Relaxed structures: MnCoPd3Ni3

A uniaxial stress strained MnCoPd3Ni3 along [001]. Positive strain is tensile. Indices refer to the conventional cell of the ordered crystal (P4mm). The atoms and the rest of the lattice relaxed, so that the only stress is the imposed one.

MnCoPd3Ni3 (P4mm), -2% uniaxial strain along [001], spin-polarized, relaxed in PBE (VASP):
{"group": "P4mm", "cell": {"a": 3.785, "c": 7.235}, "sites": [["Co", "1a", 0, 0, 0.9806], ["Mn", "1a", 0, 0, 0.5159], ["Ni", "1b", 0.5, 0.5, 0.5167], ["Ni", "2c", 0, 0.5, 0.7456], ["Pd", "1b", 0.5, 0.5, 0.982], ["Pd", "2c", 0, 0.5, 0.2568]]}

MnCoPd3Ni3 (P4mm), -1% uniaxial strain along [001], spin-polarized, relaxed in PBE (VASP):
{"group": "P4mm", "cell": {"a": 3.77, "c": 7.309}, "sites": [["Co", "1a", 0, 0, 0.9808], ["Mn", "1a", 0, 0, 0.5156], ["Ni", "1b", 0.5, 0.5, 0.5165], ["Ni", "2c", 0, 0.5, 0.7456], ["Pd", "1b", 0.5, 0.5, 0.9823], ["Pd", "2c", 0, 0.5, 0.2568]]}

MnCoPd3Ni3 (P4mm), +1% uniaxial strain along [001], spin-polarized, relaxed in PBE (VASP):
{"group": "P4mm", "cell": {"a": 3.741, "c": 7.456}, "sites": [["Co", "1a", 0, 0, 0.9811], ["Mn", "1a", 0, 0, 0.5152], ["Ni", "1b", 0.5, 0.5, 0.5161], ["Ni", "2c", 0, 0.5, 0.7457], ["Pd", "1b", 0.5, 0.5, 0.9827], ["Pd", "2c", 0, 0.5, 0.2567]]}

MnCoPd3Ni3 (P4mm), +2% uniaxial strain along [001], spin-polarized, relaxed in PBE (VASP):
{"group": "P4mm", "cell": {"a": 3.728, "c": 7.53}, "sites": [["Co", "1a", 0, 0, 0.9811], ["Mn", "1a", 0, 0, 0.515], ["Ni", "1b", 0.5, 0.5, 0.516], ["Ni", "2c", 0, 0.5, 0.7458], ["Pd", "1b", 0.5, 0.5, 0.983], ["Pd", "2c", 0, 0.5, 0.2567]]}

MnCoPd3Ni3 (P4mm), +2% uniaxial strain along [001], other dimensions held, spin-polarized, relaxed in PBE (VASP):
{"group": "P4mm", "cell": {"a": 3.755, "c": 7.53}, "sites": [["Co", "1a", 0, 0, 0.981], ["Mn", "1a", 0, 0, 0.5149], ["Ni", "1b", 0.5, 0.5, 0.5161], ["Ni", "2c", 0, 0.5, 0.746], ["Pd", "1b", 0.5, 0.5, 0.9827], ["Pd", "2c", 0, 0.5, 0.2567]]}
